Relaxed structures: ReMoO6

A uniaxial stress strained ReMoO6 along [100]. Positive strain is tensile. The atoms and the rest of the lattice relaxed, so that the only stress is the imposed one.

ReMoO6 (P4/mmm), unstable to distortion according to a learned potential, relaxed in PBEsol:
{"group": "P4/mmm", "cell": {"a": 3.764, "c": 7.542}, "sites": [["Mo", "1b", 0, 0, 0.5], ["O", "2e", 0, 0.5, 0.5], ["O", "2f", 0, 0.5, 0], ["O", "2g", 0, 0, 0.2451], ["Re", "1a", 0, 0, 0]]}

ReMoO6 (P4/mmm), -2% uniaxial strain along [100], relaxed in PBEsol:
{"group": "Pmmm", "cell": {"a": 3.689, "b": 3.77, "c": 7.553}, "sites": [["Mo", "1c", 0, 0, 0.5], ["O", "1b", 0.5, 0, 0], ["O", "1d", 0.5, 0, 0.5], ["O", "1e", 0, 0.5, 0], ["O", "1g", 0, 0.5, 0.5], ["O", "2q", 0, 0, 0.2451], ["Re", "1a", 0, 0, 0]]}

ReMoO6 (P4/mmm), -1% uniaxial strain along [100], relaxed in PBEsol:
{"group": "Pmmm", "cell": {"a": 3.727, "b": 3.767, "c": 7.548}, "sites": [["Mo", "1c", 0, 0, 0.5], ["O", "1b", 0.5, 0, 0], ["O", "1d", 0.5, 0, 0.5], ["O", "1e", 0, 0.5, 0], ["O", "1g", 0, 0.5, 0.5], ["O", "2q", 0, 0, 0.2451], ["Re", "1a", 0, 0, 0]]}

ReMoO6 (P4/mmm), +1% uniaxial strain along [100], relaxed in PBEsol:
{"group": "Pmmm", "cell": {"a": 3.762, "b": 3.802, "c": 7.537}, "sites": [["Mo", "1c", 0, 0, 0.5], ["O", "1b", 0.5, 0, 0], ["O", "1d", 0.5, 0, 0.5], ["O", "1e", 0, 0.5, 0], ["O", "1g", 0, 0.5, 0.5], ["O", "2q", 0, 0, 0.2451], ["Re", "1a", 0, 0, 0]]}

ReMoO6 (P4/mmm), +2% uniaxial strain along [100], relaxed in PBEsol:
{"group": "Pmmm", "cell": {"a": 3.759, "b": 3.84, "c": 7.531}, "sites": [["Mo", "1c", 0, 0, 0.5], ["O", "1b", 0.5, 0, 0], ["O", "1d", 0.5, 0, 0.5], ["O", "1e", 0, 0.5, 0], ["O", "1g", 0, 0.5, 0.5], ["O", "2q", 0, 0, 0.2451], ["Re", "1a", 0, 0, 0]]}

ReMoO6 (P4/mmm), +2% uniaxial strain along [100], other dimensions held, relaxed in PBEsol:
{"group": "Pmmm", "cell": {"a": 3.764, "b": 3.84, "c": 7.542}, "sites": [["Mo", "1c", 0, 0, 0.5], ["O", "1b", 0.5, 0, 0], ["O", "1d", 0.5, 0, 0.5], ["O", "1e", 0, 0.5, 0], ["O", "1g", 0, 0.5, 0.5], ["O", "2q", 0, 0, 0.245], ["Re", "1a", 0, 0, 0]]}
